Relaxed structures: WMo3S5Se3

Biaxial strain was applied to WMo3S5Se3 in the (100) plane. Positive strain is tensile. Indices refer to the conventional cell of the ordered crystal (Cm). The atoms and the rest of the lattice relaxed, so that the only stress is the imposed one.

WMo3S5Se3 (Cm), +0.8% biaxial strain in the (100) plane, relaxed in PBE+D3(BJ):
{"group": "Cm", "cell": {"a": 25.249, "b": 3.224, "c": 5.58, "beta": 102.75}, "sites": [["Mo", "2a", 0.1257, 0, 0.4554], ["Mo", "2a", 0.3779, 0, 0.0447], ["Mo", "2a", 0.3779, 0.5, 0.5443], ["S", "2a", 0.0629, 0.5, 0.2295], ["S", "2a", 0.1876, 0, 0.8543], ["S", "2a", 0.1889, 0.5, 0.356], ["S", "2a", 0.4398, 0, 0.7736], ["S", "2a", 0.44, 0.5, 0.2724], ["Se", "2a", 0.0564, 0, 0.7228], ["Se", "2a", 0.3085, 0.5, 0.1419], ["Se", "2a", 0.3086, 0, 0.6419], ["W", "2a", 0.1258, 0.5, 0.9634]]}

WMo3S5Se3 (Cm), +1.6% biaxial strain in the (100) plane, relaxed in PBE+D3(BJ):
{"group": "Cm", "cell": {"a": 25.193, "b": 3.249, "c": 5.624, "beta": 102.88}, "sites": [["Mo", "2a", 0.1221, 0, 0.4557], ["Mo", "2a", 0.1221, 0.5, 0.9553], ["Mo", "2a", 0.3743, 0.5, 0.5449], ["S", "2a", 0.0602, 0, 0.7277], ["S", "2a", 0.0604, 0.5, 0.2266], ["S", "2a", 0.3113, 0, 0.6443], ["S", "2a", 0.3126, 0.5, 0.1458], ["S", "2a", 0.437, 0, 0.7706], ["Se", "2a", 0.1912, 0.5, 0.358], ["Se", "2a", 0.1913, 0, 0.8579], ["Se", "2a", 0.4434, 0.5, 0.2769], ["W", "2a", 0.3742, 0, 0.0363]]}

WMo3S5Se3 (Cm), +2.4% biaxial strain in the (100) plane, relaxed in PBE+D3(BJ):
{"group": "Cm", "cell": {"a": 25.137, "b": 3.275, "c": 5.668, "beta": 103.02}, "sites": [["Mo", "2a", 0.1257, 0, 0.4548], ["Mo", "2a", 0.3779, 0, 0.0447], ["Mo", "2a", 0.3779, 0.5, 0.5443], ["S", "2a", 0.0632, 0.5, 0.2294], ["S", "2a", 0.1872, 0, 0.8541], ["S", "2a", 0.1886, 0.5, 0.3554], ["S", "2a", 0.4395, 0, 0.7732], ["S", "2a", 0.4396, 0.5, 0.2722], ["Se", "2a", 0.0567, 0, 0.7234], ["Se", "2a", 0.3089, 0.5, 0.1423], ["Se", "2a", 0.309, 0, 0.6422], ["W", "2a", 0.1259, 0.5, 0.964]]}

WMo3S5Se3 (Cm), +2.4% biaxial strain in the (100) plane, other dimensions held, relaxed in PBE+D3(BJ):
{"group": "Cm", "cell": {"a": 25.346, "b": 3.275, "c": 5.668, "beta": 102.91}, "sites": [["Mo", "2a", 0.1257, 0, 0.4548], ["Mo", "2a", 0.3778, 0, 0.0446], ["Mo", "2a", 0.3779, 0.5, 0.5443], ["S", "2a", 0.0637, 0.5, 0.23], ["S", "2a", 0.1867, 0, 0.8536], ["S", "2a", 0.1881, 0.5, 0.3549], ["S", "2a", 0.439, 0, 0.7727], ["S", "2a", 0.4391, 0.5, 0.2717], ["Se", "2a", 0.0573, 0, 0.7239], ["Se", "2a", 0.3094, 0.5, 0.1428], ["Se", "2a", 0.3095, 0, 0.6428], ["W", "2a", 0.1258, 0.5, 0.9639]]}
